Relaxed structures: Ba2FeNbO6

In Ba2FeNbO6, one O atom in 24 was replaced by N, S or Cl. All runs used one cell of 40 atoms, in which the atoms and the lattice relaxed.

Ba2FeNbO6 (Fm-3m), spin-polarized, not the ground state, relaxed in r2SCAN+rVV10:
{"group": "Fm-3m", "cell": {"a": 8.091}, "sites": [["Ba", "8c", 0.25, 0.25, 0.25], ["Fe", "4a", 0, 0, 0], ["Nb", "4b", 0, 0, 0.5], ["O", "24e", 0, 0, 0.2531]]}

N substituting for O in Ba2FeNbO6 (Fm-3m), 1 in 24, spin-polarized, not the ground state, relaxed in r2SCAN:
{"group": "P4mm", "cell": {"a": 8.128, "c": 8.08}, "sites": [["Ba", "4d", 0.2461, 0.2461, 0.248], ["Ba", "4d", 0.2532, 0.2532, 0.7481], ["Fe", "1a", 0, 0, 0.9971], ["Fe", "1b", 0.5, 0.5, 0.0034], ["Fe", "2c", 0, 0.5, 0.4986], ["N", "1b", 0.5, 0.5, 0.2374], ["Nb", "1a", 0, 0, 0.5022], ["Nb", "1b", 0.5, 0.5, 0.471], ["Nb", "2c", 0, 0.5, 0.999], ["O", "1a", 0, 0, 0.253], ["O", "1a", 0, 0, 0.748], ["O", "1b", 0.5, 0.5, 0.7791], ["O", "2c", 0, 0.5, 0.2491], ["O", "2c", 0, 0.5, 0.7533], ["O", "4e", 0, 0.2463, 0.5007], ["O", "4e", 0, 0.2538, 0.9998], ["O", "4f", 0.2456, 0.5, 0.0027], ["O", "4f", 0.2554, 0.5, 0.5031]]}

N substituting for O in Ba2FeNbO6 (Fm-3m), 1 in 24, spin-polarized, not the ground state, relaxed in PBEsol:
{"group": "P4mm", "cell": {"a": 8.094, "c": 7.983}, "sites": [["Ba", "4d", 0.2468, 0.2468, 0.248], ["Ba", "4d", 0.2535, 0.2535, 0.749], ["Fe", "1a", 0, 0, 0.9982], ["Fe", "1b", 0.5, 0.5, 0.0053], ["Fe", "2c", 0, 0.5, 0.4992], ["N", "1b", 0.5, 0.5, 0.2352], ["Nb", "1a", 0, 0, 0.5024], ["Nb", "1b", 0.5, 0.5, 0.4776], ["Nb", "2c", 0, 0.5, 0.9992], ["O", "1a", 0, 0, 0.2508], ["O", "1a", 0, 0, 0.75], ["O", "1b", 0.5, 0.5, 0.772], ["O", "2c", 0, 0.5, 0.2508], ["O", "2c", 0, 0.5, 0.7508], ["O", "4e", 0, 0.2461, 0.5004], ["O", "4e", 0, 0.2539, 0], ["O", "4f", 0.2455, 0.5, 0.0018], ["O", "4f", 0.2553, 0.5, 0.5029]]}

N substituting for O in Ba2FeNbO6 (Fm-3m), 1 in 24, spin-polarized, not the ground state, relaxed in r2SCAN+rVV10:
{"group": "P4mm", "cell": {"a": 8.103, "c": 8.046}, "sites": [["Ba", "4d", 0.2463, 0.2463, 0.2482], ["Ba", "4d", 0.2531, 0.2531, 0.7484], ["Fe", "1a", 0, 0, 0.9976], ["Fe", "1b", 0.5, 0.5, 0.0029], ["Fe", "2c", 0, 0.5, 0.499], ["N", "1b", 0.5, 0.5, 0.2371], ["Nb", "1a", 0, 0, 0.5023], ["Nb", "1b", 0.5, 0.5, 0.4727], ["Nb", "2c", 0, 0.5, 0.9992], ["O", "1a", 0, 0, 0.2525], ["O", "1a", 0, 0, 0.7483], ["O", "1b", 0.5, 0.5, 0.7766], ["O", "2c", 0, 0.5, 0.2493], ["O", "2c", 0, 0.5, 0.7527], ["O", "4e", 0, 0.2466, 0.5006], ["O", "4e", 0, 0.2535, 0.9998], ["O", "4f", 0.2461, 0.5, 0.0023], ["O", "4f", 0.2549, 0.5, 0.5031]]}

S substituting for O in Ba2FeNbO6 (Fm-3m), 1 in 24, spin-polarized, not the ground state, relaxed in r2SCAN:
{"group": "P4mm", "cell": {"a": 8.063, "c": 8.633}, "sites": [["Ba", "4d", 0.2414, 0.2414, 0.2602], ["Ba", "4d", 0.2461, 0.2461, 0.7591], ["Fe", "1a", 0, 0, 0.0234], ["Fe", "1b", 0.5, 0.5, 0.9776], ["Fe", "2c", 0, 0.5, 0.5291], ["Nb", "1a", 0, 0, 0.5104], ["Nb", "1b", 0.5, 0.5, 0.5254], ["Nb", "2c", 0, 0.5, 0.0057], ["O", "1a", 0, 0, 0.2501], ["O", "1a", 0, 0, 0.7283], ["O", "1b", 0.5, 0.5, 0.746], ["O", "2c", 0, 0.5, 0.2247], ["O", "2c", 0, 0.5, 0.7477], ["O", "4e", 0, 0.2474, 0.4946], ["O", "4e", 0, 0.25, 0.9966], ["O", "4f", 0.2432, 0.5, 0.9768], ["O", "4f", 0.2527, 0.5, 0.5094], ["S", "1b", 0.5, 0.5, 0.238]]}

S substituting for O in Ba2FeNbO6 (Fm-3m), 1 in 24, spin-polarized, not the ground state, relaxed in PBEsol:
{"group": "P4mm", "cell": {"a": 8.027, "c": 8.497}, "sites": [["Ba", "4d", 0.2412, 0.2412, 0.2604], ["Ba", "4d", 0.2459, 0.2459, 0.7594], ["Fe", "1a", 0, 0, 0.0213], ["Fe", "1b", 0.5, 0.5, 0.9782], ["Fe", "2c", 0, 0.5, 0.5262], ["Nb", "1a", 0, 0, 0.5103], ["Nb", "1b", 0.5, 0.5, 0.525], ["Nb", "2c", 0, 0.5, 0.0059], ["O", "1a", 0, 0, 0.2515], ["O", "1a", 0, 0, 0.733], ["O", "1b", 0.5, 0.5, 0.7487], ["O", "2c", 0, 0.5, 0.2293], ["O", "2c", 0, 0.5, 0.748], ["O", "4e", 0, 0.2475, 0.4944], ["O", "4e", 0, 0.2503, 0.9965], ["O", "4f", 0.2437, 0.5, 0.9771], ["O", "4f", 0.2531, 0.5, 0.5068], ["S", "1b", 0.5, 0.5, 0.2348]]}

S substituting for O in Ba2FeNbO6 (Fm-3m), 1 in 24, spin-polarized, not the ground state, relaxed in r2SCAN+rVV10:
{"group": "P4mm", "cell": {"a": 8.05, "c": 8.538}, "sites": [["Ba", "4d", 0.2414, 0.2414, 0.2585], ["Ba", "4d", 0.2461, 0.2461, 0.7577], ["Fe", "1a", 0, 0, 0.02], ["Fe", "1b", 0.5, 0.5, 0.9773], ["Fe", "2c", 0, 0.5, 0.5259], ["Nb", "1a", 0, 0, 0.5096], ["Nb", "1b", 0.5, 0.5, 0.5241], ["Nb", "2c", 0, 0.5, 0.0055], ["O", "1a", 0, 0, 0.2513], ["O", "1a", 0, 0, 0.7318], ["O", "1b", 0.5, 0.5, 0.747], ["O", "2c", 0, 0.5, 0.2284], ["O", "2c", 0, 0.5, 0.7483], ["O", "4e", 0, 0.2474, 0.4953], ["O", "4e", 0, 0.25, 0.9973], ["O", "4f", 0.2434, 0.5, 0.9783], ["O", "4f", 0.2525, 0.5, 0.5091], ["S", "1b", 0.5, 0.5, 0.238]]}

Cl substituting for O in Ba2FeNbO6 (Fm-3m), 1 in 24, spin-polarized, not the ground state, relaxed in r2SCAN:
{"group": "P4mm", "cell": {"a": 8.081, "c": 8.527}, "sites": [["Ba", "4d", 0.2392, 0.2392, 0.2561], ["Ba", "4d", 0.2449, 0.2449, 0.7573], ["Cl", "1b", 0.5, 0.5, 0.2381], ["Fe", "1a", 0, 0, 0.0115], ["Fe", "1b", 0.5, 0.5, 0.9691], ["Fe", "2c", 0, 0.5, 0.5209], ["Nb", "1a", 0, 0, 0.5078], ["Nb", "1b", 0.5, 0.5, 0.5282], ["Nb", "2c", 0, 0.5, 0.0041], ["O", "1a", 0, 0, 0.2562], ["O", "1a", 0, 0, 0.7349], ["O", "1b", 0.5, 0.5, 0.746], ["O", "2c", 0, 0.5, 0.2303], ["O", "2c", 0, 0.5, 0.7506], ["O", "4e", 0, 0.2471, 0.4974], ["O", "4e", 0, 0.2508, 0.9988], ["O", "4f", 0.2451, 0.5, 0.985], ["O", "4f", 0.2553, 0.5, 0.5045]]}

Cl substituting for O in Ba2FeNbO6 (Fm-3m), 1 in 24, spin-polarized, not the ground state, relaxed in PBEsol:
{"group": "P4mm", "cell": {"a": 8.03, "c": 8.463}, "sites": [["Ba", "4d", 0.2392, 0.2392, 0.2575], ["Ba", "4d", 0.2449, 0.2449, 0.758], ["Cl", "1b", 0.5, 0.5, 0.2366], ["Fe", "1a", 0, 0, 0.0115], ["Fe", "1b", 0.5, 0.5, 0.9687], ["Fe", "2c", 0, 0.5, 0.5208], ["Nb", "1a", 0, 0, 0.5081], ["Nb", "1b", 0.5, 0.5, 0.5267], ["Nb", "2c", 0, 0.5, 0.0047], ["O", "1a", 0, 0, 0.257], ["O", "1a", 0, 0, 0.7369], ["O", "1b", 0.5, 0.5, 0.7459], ["O", "2c", 0, 0.5, 0.232], ["O", "2c", 0, 0.5, 0.7507], ["O", "4e", 0, 0.2476, 0.4973], ["O", "4e", 0, 0.2506, 0.9987], ["O", "4f", 0.2456, 0.5, 0.9841], ["O", "4f", 0.2547, 0.5, 0.5024]]}

Cl substituting for O in Ba2FeNbO6 (Fm-3m), 1 in 24, spin-polarized, not the ground state, relaxed in r2SCAN+rVV10:
{"group": "P4mm", "cell": {"a": 8.066, "c": 8.438}, "sites": [["Ba", "4d", 0.2394, 0.2394, 0.2543], ["Ba", "4d", 0.245, 0.245, 0.7557], ["Cl", "1b", 0.5, 0.5, 0.2383], ["Fe", "1a", 0, 0, 0.0053], ["Fe", "1b", 0.5, 0.5, 0.9701], ["Fe", "2c", 0, 0.5, 0.5163], ["Nb", "1a", 0, 0, 0.5063], ["Nb", "1b", 0.5, 0.5, 0.5276], ["Nb", "2c", 0, 0.5, 0.0031], ["O", "1a", 0, 0, 0.258], ["O", "1a", 0, 0, 0.7394], ["O", "1b", 0.5, 0.5, 0.7471], ["O", "2c", 0, 0.5, 0.2342], ["O", "2c", 0, 0.5, 0.7518], ["O", "4e", 0, 0.2471, 0.4988], ["O", "4e", 0, 0.2508, 0.9994], ["O", "4f", 0.2455, 0.5, 0.9869], ["O", "4f", 0.2552, 0.5, 0.5042]]}
